Relaxed structures: PdAgO2

In PdAgO2, every Pd atom was replaced by Li, Cu or Au. Each began in the structure of PdAgO2, and the atoms and the lattice relaxed within its symmetry.

PdAgO2 (Pmna), relaxed in PBEsol (our DFT code):
{"group": "Pmna", "cell": {"a": 5.403, "b": 4.468, "c": 4.395}, "sites": [["Ag", "2a", 0, 0, 0], ["O", "4g", 0.25, 0.2764, 0.25], ["Pd", "2c", 0, 0.5, 0.5]]}

PdAgO2 (Pmna), relaxed in rev-vdW-DF2+U (VASP):
{"group": "Pmna", "cell": {"a": 5.467, "b": 4.502, "c": 4.417}, "sites": [["Ag", "2a", 0, 0, 0], ["O", "4g", 0.25, 0.2763, 0.25], ["Pd", "2c", 0, 0.5, 0.5]]}

PdAgO2 (Pmna), relaxed in r2SCAN (our DFT code):
{"group": "Pmna", "cell": {"a": 5.46, "b": 4.47, "c": 4.417}, "sites": [["Ag", "2a", 0, 0, 0], ["O", "4g", 0.25, 0.2765, 0.25], ["Pd", "2c", 0, 0.5, 0.5]]}

PdAgO2 (Pmna), relaxed in SCAN+rVV10 (VASP):
{"group": "Pmna", "cell": {"a": 5.461, "b": 4.418, "c": 4.395}, "sites": [["Ag", "2a", 0, 0, 0], ["O", "4g", 0.25, 0.2757, 0.25], ["Pd", "2c", 0, 0.5, 0.5]]}

PdAgO2 (Pmna), relaxed in HSE06 (our DFT code):
{"group": "Pmna", "cell": {"a": 5.422, "b": 4.435, "c": 4.462}, "sites": [["Ag", "2a", 0, 0, 0], ["O", "4g", 0.25, 0.2767, 0.25], ["Pd", "2c", 0, 0.5, 0.5]]}

PdAgO2 (Pmna), relaxed in HSE12s+SOC (our DFT code):
{"group": "Pmna", "cell": {"a": 5.416, "b": 4.374, "c": 4.469}, "sites": [["Ag", "2a", 0, 0, 0], ["O", "4g", 0.25, 0.2761, 0.25], ["Pd", "2c", 0, 0.5, 0.5]]}

PdAgO2 (Pmna), relaxed in LDA (SIESTA):
{"group": "Pmna", "cell": {"a": 5.381, "b": 4.438, "c": 4.338}, "sites": [["Ag", "2a", 0, 0, 0], ["O", "4g", 0.25, 0.2778, 0.25], ["Pd", "2c", 0, 0.5, 0.5]]}

LiAgO2 (Pmna), relaxed in PBEsol (our DFT code):
{"group": "Pmna", "cell": {"a": 5.339, "b": 4.702, "c": 3.643}, "sites": [["Ag", "2a", 0, 0, 0], ["Li", "2c", 0, 0.5, 0.5], ["O", "4g", 0.25, 0.2459, 0.25]]}

LiAgO2 (Pmna), relaxed in rev-vdW-DF2+U (VASP):
{"group": "Pmna", "cell": {"a": 5.392, "b": 4.744, "c": 3.643}, "sites": [["Ag", "2a", 0, 0, 0], ["Li", "2c", 0, 0.5, 0.5], ["O", "4g", 0.25, 0.2477, 0.25]]}

LiAgO2 (Pmna), relaxed in r2SCAN (our DFT code):
{"group": "Pmna", "cell": {"a": 5.362, "b": 4.727, "c": 3.624}, "sites": [["Ag", "2a", 0, 0, 0], ["Li", "2c", 0, 0.5, 0.5], ["O", "4g", 0.25, 0.2465, 0.25]]}

LiAgO2 (Pmna), relaxed in HSE06 (our DFT code):
{"group": "Pmna", "cell": {"a": 5.319, "b": 4.657, "c": 3.723}, "sites": [["Ag", "2a", 0, 0, 0], ["Li", "2c", 0, 0.5, 0.5], ["O", "4g", 0.25, 0.2424, 0.25]]}

LiAgO2 (Pmna), relaxed in HSE12s+SOC (our DFT code):
{"group": "Pmna", "cell": {"a": 5.293, "b": 4.633, "c": 3.695}, "sites": [["Ag", "2a", 0, 0, 0], ["Li", "2c", 0, 0.5, 0.5], ["O", "4g", 0.25, 0.2409, 0.25]]}

LiAgO2 (Pmna), relaxed in LDA (SIESTA):
{"group": "Pmna", "cell": {"a": 5.351, "b": 4.769, "c": 3.434}, "sites": [["Ag", "2a", 0, 0, 0], ["Li", "2c", 0, 0.5, 0.5], ["O", "4g", 0.25, 0.251, 0.25]]}

CuAgO2 (Pmna), relaxed in PBEsol (our DFT code) (doubtful):
{"group": "Pmna", "cell": {"a": 5.183, "b": 4.71, "c": 4.036}, "sites": [["Ag", "2a", 0, 0, 0], ["Cu", "2c", 0, 0.5, 0.5], ["O", "4g", 0.25, 0.2985, 0.25]]}

CuAgO2 (Pmna), relaxed in rev-vdW-DF2+U (VASP):
{"group": "Pmna", "cell": {"a": 5.262, "b": 4.73, "c": 4.012}, "sites": [["Ag", "2a", 0, 0, 0], ["Cu", "2c", 0, 0.5, 0.5], ["O", "4g", 0.25, 0.2937, 0.25]]}

AuAgO2 (Pmna), relaxed in PBEsol (our DFT code):
{"group": "Pmna", "cell": {"a": 5.354, "b": 5.232, "c": 4.151}, "sites": [["Ag", "2a", 0, 0, 0], ["Au", "2c", 0, 0.5, 0.5], ["O", "4g", 0.25, 0.2952, 0.25]]}

AuAgO2 (Pmna), relaxed in rev-vdW-DF2+U (VASP):
{"group": "Pmna", "cell": {"a": 5.434, "b": 5.311, "c": 4.116}, "sites": [["Ag", "2a", 0, 0, 0], ["Au", "2c", 0, 0.5, 0.5], ["O", "4g", 0.25, 0.2936, 0.25]]}

AuAgO2 (Pmna), relaxed in r2SCAN (our DFT code):
{"group": "Pmna", "cell": {"a": 5.415, "b": 5.384, "c": 4.023}, "sites": [["Ag", "2a", 0, 0, 0], ["Au", "2c", 0, 0.5, 0.5], ["O", "4g", 0.25, 0.2987, 0.25]]}

AuAgO2 (Pmna), relaxed in SCAN+rVV10 (VASP) (doubtful: it relaxed to a cell whose proportions differ from the given one's by over 8%):
{"group": "Pmna", "cell": {"a": 5.394, "b": 5.4, "c": 3.933}, "sites": [["Ag", "2a", 0, 0, 0], ["Au", "2c", 0, 0.5, 0.5], ["O", "4g", 0.25, 0.2982, 0.25]]}

AuAgO2 (Pmna), relaxed in HSE06 (our DFT code):
{"group": "Pmna", "cell": {"a": 5.378, "b": 5.397, "c": 4.094}, "sites": [["Ag", "2a", 0, 0, 0], ["Au", "2c", 0, 0.5, 0.5], ["O", "4g", 0.25, 0.3067, 0.25]]}

AuAgO2 (Pmna), relaxed in HSE12s+SOC (our DFT code):
{"group": "Pmna", "cell": {"a": 5.367, "b": 5.388, "c": 4.056}, "sites": [["Ag", "2a", 0, 0, 0], ["Au", "2c", 0, 0.5, 0.5], ["O", "4g", 0.25, 0.3089, 0.25]]}

AuAgO2 (Pmna), relaxed in LDA (SIESTA) (doubtful: it relaxed to a cell whose proportions differ from the given one's by over 8%):
{"group": "Pmna", "cell": {"a": 5.425, "b": 5.351, "c": 3.795}, "sites": [["Ag", "2a", 0, 0, 0], ["Au", "2c", 0, 0.5, 0.5], ["O", "4g", 0.25, 0.2855, 0.25]]}

LiAgO2 (Pmna), held on the lattice of PdAgO2, relaxed in PBEsol (our DFT code):
{"group": "Pmna", "cell": {"a": 5.403, "b": 4.468, "c": 4.394}, "sites": [["Ag", "2a", 0, 0, 0], ["Li", "2c", 0, 0.5, 0.5], ["O", "4g", 0.25, 0.2309, 0.25]]}

LiAgO2 (Pmna), held on the lattice of PdAgO2, relaxed in rev-vdW-DF2+U (VASP):
{"group": "Pmna", "cell": {"a": 5.467, "b": 4.502, "c": 4.417}, "sites": [["Ag", "2a", 0, 0, 0], ["Li", "2c", 0, 0.5, 0.5], ["O", "4g", 0.25, 0.2339, 0.25]]}

LiAgO2 (Pmna), held on the lattice of PdAgO2, relaxed in r2SCAN (our DFT code):
{"group": "Pmna", "cell": {"a": 5.46, "b": 4.469, "c": 4.418}, "sites": [["Ag", "2a", 0, 0, 0], ["Li", "2c", 0, 0.5, 0.5], ["O", "4g", 0.25, 0.2309, 0.25]]}

LiAgO2 (Pmna), held on the lattice of PdAgO2, relaxed in HSE06 (our DFT code):
{"group": "Pmna", "cell": {"a": 5.422, "b": 4.433, "c": 4.464}, "sites": [["Ag", "2a", 0, 0, 0], ["Li", "2c", 0, 0.5, 0.5], ["O", "4g", 0.25, 0.2257, 0.25]]}

LiAgO2 (Pmna), held on the lattice of PdAgO2, relaxed in HSE12s+SOC (our DFT code):
{"group": "Pmna", "cell": {"a": 5.416, "b": 4.375, "c": 4.468}, "sites": [["Ag", "2a", 0, 0, 0], ["Li", "2c", 0, 0.5, 0.5], ["O", "4g", 0.25, 0.223, 0.25]]}

LiAgO2 (Pmna), held on the lattice of PdAgO2, relaxed in LDA (SIESTA):
{"group": "Pmna", "cell": {"a": 5.381, "b": 4.437, "c": 4.338}, "sites": [["Ag", "2a", 0, 0, 0], ["Li", "2c", 0, 0.5, 0.5], ["O", "4g", 0.25, 0.2374, 0.25]]}
